Relaxed structures: Mg3Ni2Ga

In Mg3Ni2Ga, one Ga atom in 4 was replaced by Si, Zn or Ge. All runs used one cell of 24 atoms, in which the atoms and the lattice relaxed.

Mg3Ni2Ga (Fd-3m), relaxed in HSE06:
{"group": "Fd-3m", "origin": 2, "cell": {"a": 11.431}, "sites": [["Ga", "16c", 0, 0, 0], ["Mg", "48f", 0.0703, 0.375, 0.875], ["Ni", "32e", 0.043, 0.043, 0.207]]}

Mg3Ni2Ga (Fd-3m), relaxed in HSEsol:
{"group": "Fd-3m", "origin": 2, "cell": {"a": 11.334}, "sites": [["Ga", "16c", 0, 0, 0], ["Mg", "48f", 0.0706, 0.375, 0.875], ["Ni", "32e", 0.0435, 0.0435, 0.2065]]}

Si substituting for Ga in Mg3Ni2Ga (Fd-3m), 1 in 4, relaxed in r2SCAN:
{"group": "R-3m", "cell": {"a": 8.036, "c": 19.719}, "sites": [["Ga", "9d", 0, 0.5, 0.5], ["Mg", "18h", 0.0719, 0.536, 0.357], ["Mg", "18h", 0.0727, 0.5363, 0.1069], ["Ni", "6c", 0, 0, 0.2055], ["Ni", "18h", 0.1056, 0.2112, 0.0947], ["Si", "3a", 0, 0, 0]]}

Si substituting for Ga in Mg3Ni2Ga (Fd-3m), 1 in 4, relaxed in PBEsol:
{"group": "R-3m", "cell": {"a": 8.016, "c": 19.666}, "sites": [["Ga", "9d", 0, 0.5, 0.5], ["Mg", "18h", 0.0721, 0.536, 0.357], ["Mg", "18h", 0.0726, 0.5363, 0.1069], ["Ni", "6c", 0, 0, 0.2058], ["Ni", "18h", 0.106, 0.212, 0.0947], ["Si", "3a", 0, 0, 0]]}

Si substituting for Ga in Mg3Ni2Ga (Fd-3m), 1 in 4, relaxed in HSE06:
{"group": "R-3m", "cell": {"a": 8.028, "c": 19.834}, "sites": [["Ga", "9d", 0, 0.5, 0.5], ["Mg", "18h", 0.0719, 0.536, 0.3569], ["Mg", "18h", 0.0734, 0.5367, 0.1068], ["Ni", "6c", 0, 0, 0.2075], ["Ni", "18h", 0.1068, 0.2136, 0.0937], ["Si", "3a", 0, 0, 0]]}

Zn substituting for Ga in Mg3Ni2Ga (Fd-3m), 1 in 4, relaxed in r2SCAN:
{"group": "R-3m", "cell": {"a": 8.059, "c": 19.814}, "sites": [["Ga", "9d", 0, 0.5, 0.5], ["Mg", "18h", 0.0697, 0.5348, 0.357], ["Mg", "18h", 0.0723, 0.5362, 0.1068], ["Ni", "6c", 0, 0, 0.206], ["Ni", "18h", 0.1078, 0.2156, 0.099], ["Zn", "3a", 0, 0, 0]]}

Zn substituting for Ga in Mg3Ni2Ga (Fd-3m), 1 in 4, relaxed in PBEsol:
{"group": "R-3m", "cell": {"a": 8.036, "c": 19.762}, "sites": [["Ga", "9d", 0, 0.5, 0.5], ["Mg", "18h", 0.0693, 0.5346, 0.357], ["Mg", "18h", 0.0723, 0.5361, 0.1068], ["Ni", "6c", 0, 0, 0.2063], ["Ni", "18h", 0.1081, 0.2162, 0.0989], ["Zn", "3a", 0, 0, 0]]}

Zn substituting for Ga in Mg3Ni2Ga (Fd-3m), 1 in 4, relaxed in HSE06:
{"group": "R-3m", "cell": {"a": 8.073, "c": 19.863}, "sites": [["Ga", "9d", 0, 0.5, 0.5], ["Mg", "18h", 0.0706, 0.5353, 0.3569], ["Mg", "18h", 0.0729, 0.5365, 0.1066], ["Ni", "6c", 0, 0, 0.2074], ["Ni", "18h", 0.1102, 0.2203, 0.099], ["Zn", "3a", 0, 0, 0]]}

Ge substituting for Ga in Mg3Ni2Ga (Fd-3m), 1 in 4, relaxed in r2SCAN:
{"group": "R-3m", "cell": {"a": 8.055, "c": 19.807}, "sites": [["Ga", "9d", 0, 0.5, 0.5], ["Ge", "3a", 0, 0, 0], ["Mg", "18h", 0.0723, 0.5361, 0.1071], ["Mg", "18h", 0.0735, 0.5367, 0.3569], ["Ni", "6c", 0, 0, 0.2058], ["Ni", "18h", 0.1072, 0.2144, 0.0969]]}

Ge substituting for Ga in Mg3Ni2Ga (Fd-3m), 1 in 4, relaxed in PBEsol:
{"group": "R-3m", "cell": {"a": 8.035, "c": 19.748}, "sites": [["Ga", "9d", 0, 0.5, 0.5], ["Ge", "3a", 0, 0, 0], ["Mg", "18h", 0.0722, 0.5361, 0.1071], ["Mg", "18h", 0.0735, 0.5368, 0.3569], ["Ni", "6c", 0, 0, 0.206], ["Ni", "18h", 0.1076, 0.2151, 0.0968]]}

Ge substituting for Ga in Mg3Ni2Ga (Fd-3m), 1 in 4, relaxed in HSE06:
{"group": "R-3m", "cell": {"a": 8.051, "c": 19.905}, "sites": [["Ga", "9d", 0, 0.5, 0.5], ["Ge", "3a", 0, 0, 0], ["Mg", "18h", 0.0728, 0.5364, 0.107], ["Mg", "18h", 0.0735, 0.5367, 0.3567], ["Ni", "6c", 0, 0, 0.2078], ["Ni", "18h", 0.1086, 0.2172, 0.0961]]}

Ge substituting for Ga in Mg3Ni2Ga (Fd-3m), 1 in 4, relaxed in HSEsol:
{"group": "R-3m", "cell": {"a": 7.984, "c": 19.734}, "sites": [["Ga", "9d", 0, 0.5, 0.5], ["Ge", "3a", 0, 0, 0], ["Mg", "18h", 0.0724, 0.5362, 0.1071], ["Mg", "18h", 0.0732, 0.5366, 0.3568], ["Ni", "6c", 0, 0, 0.2072], ["Ni", "18h", 0.108, 0.2161, 0.0963]]}
